Orthorhombic Cu4Hg2SnPbSe8 from first principles

Cu4Hg2SnPbSe8 was derived from Cu2HgSnSe4 (I-42m) by rearranging the Sn and Hg atoms into a pattern of space group Amm2, then replacing 50% of the Sn by Pb in an ordered pattern.

The geometry is from r2SCAN (VASP, 500 eV cutoff) under symmetry constraints. Values from PBEsol (GPAW) and the machine-learned potential SevenNet-0 follow a separate relaxation.

Computing times, on virtual CPUs of a shared Intel Xeon server
Method | k-points | One run
r2SCAN (VASP) | 5×5×5 | not given
r2SCAN (GPAW) | 5×5×5 | 27 min on 8 CPUs
PBEsol (GPAW) | 5×5×5 | 4.1 min on 8 CPUs
v2-sregTM (VASP) | 5×5×5 | not given
SevenNet-0 | n/a | under 1 s on 1 CPU
One run is the wall time to compute the 16-atom cell from scratch, at fixed geometry with those k-points, plus any analysis of its bands, orbitals and charges, which differs between methods.

The density of states is a broadened average over interpolated bands, and can be 20% or more from the value at the Fermi level itself.

data_Cu4Hg2SnPbSe8
_symmetry_space_group_name_H-M 'Imm2'
_symmetry_Int_Tables_number 44
_cell_length_a 8.293
_cell_length_b 8.427
_cell_length_c 11.585
_cell_angle_alpha 90
_cell_angle_beta 90
_cell_angle_gamma 90
loop_
_atom_site_label
_atom_site_fract_x
_atom_site_fract_y
_atom_site_fract_z
Cu1 0.2477 0.2508 0.2509
Se1 0.2655 0 0.3476
Se2 0.2461 0 0.8604
Se3 0 0.2546 0.1455
Se4 0 0.2599 0.6417
Pb1 0 0 0.4856
Sn1 0 0.5 0.4934
Hg1 0 0 0.0195
Hg2 0 0.5 0.0076

Method | Formation energy (eV/atom) | Volume per atom (Å³) | Bulk modulus (GPa) | Density of states within 0.4 eV of E_F (states/eV per atom)
r2SCAN | −0.272 | 25.30 | n/a | 0.39
PBEsol | −0.201 | 24.75 | n/a | 0.40
SevenNet-0 | −0.244 | 26.09 | 48 | n/a

It has no band gap in r2SCAN, and the states at the Fermi level are mainly Se p and Cu d.

At 0 K, SevenNet-0 finds no imaginary vibration at the zone centre. Its r2SCAN energy of mixing from Cu2HgSnSe4 and Cu2HgPbSe4 in the Amm2 structure is −3 meV/atom.